SrMg2Rh2 (P4/mbm)

The starting structure is a calculated one from the Alexandria database (agm002994123).

The geometry is from r2SCAN (our DFT code, 500 eV cutoff) under symmetry constraints. Single-point runs followed with the hybrid HSE06 (our DFT code). Values from PBEsol (our DFT code) and the machine-learned potential PET-MAD-S 1.6 follow a separate relaxation.

Computing times, on virtual CPUs of a shared AMD EPYC server
Method | k-points | One run
r2SCAN (our DFT code) | 4×4×10 | 58 s on 1 CPU
r2SCAN (VASP) | 4×4×10 | not given
PBEsol (our DFT code) | 4×4×10 | 40 s on 1 CPU
rMGGAC (VASP) | 4×4×10 | not given
r2SCAN (our DFT code, second run) | 4×4×10 | 33 s on 1 CPU
HSE06 (our DFT code) | 4×4×10 | 45 s on 6 CPUs
HISS (our DFT code) | 4×4×10 | 52 s on 6 CPUs
PET-MAD-S 1.6 | n/a | under 1 s on 1 CPU
PBEsol+DMFT (w2dynamics) | 12×4×4 | not given
One run is the wall time to compute the 10-atom cell from scratch, at fixed geometry with those k-points, plus any analysis of its bands, orbitals and charges, which differs between methods. DMFT's k-points and times are for primitive cells, which can have fewer atoms, and one run covers its bands and all the iterations of its loop.

HSE06 tends to make a metal's bands too wide and its moments too large, so a GGA is often nearer to measurement. The density of states is a broadened average over interpolated bands, and can be 20% or more from the value at the Fermi level itself.

data_SrMg2Rh2
_symmetry_space_group_name_H-M 'P4/mbm'
_symmetry_Int_Tables_number 127
_cell_length_a 7.797
_cell_length_b 7.797
_cell_length_c 3.099
_cell_angle_alpha 90
_cell_angle_beta 90
_cell_angle_gamma 90
loop_
_atom_site_label
_atom_site_fract_x
_atom_site_fract_y
_atom_site_fract_z
Mg1 0.3664 0.1336 0.5
Sr1 0 0 0
Rh1 0.1561 0.3439 0

At 0 K, PBEsol finds a vibration that is very soft or unstable.

Property | r2SCAN | HSE06 | PBEsol | PET-MAD-S 1.6
Formation energy (eV/atom) | −0.301 | n/a | −0.249 | −0.292
Volume per atom (Å³) | 18.84 | n/a | 18.48 | 18.92
Bulk modulus (GPa) | n/a | n/a | 80 | 72
Density of states at E_F (states/eV per atom) | 0.30 | 0.22 | 0.34 | n/a
Shear modulus (GPa) | n/a | n/a | 38 | 31
Debye temperature from elasticity (K) | n/a | n/a | 312 | 283
Highest phonon at Γ (cm⁻¹) | n/a | n/a | 303 | 279

It has no band gap in r2SCAN. It has none in HSE06 or HISS either. Dynamical mean-field theory (PBEsol+DMFT in w2dynamics; U = 4.5 eV and J = 0.67 eV on Rh d) describes the paramagnet at 600 K. Such results depend on U and J. The paramagnet is a Fermi liquid. It has a mass enhancement of 1.1 and no large unscreened d moment.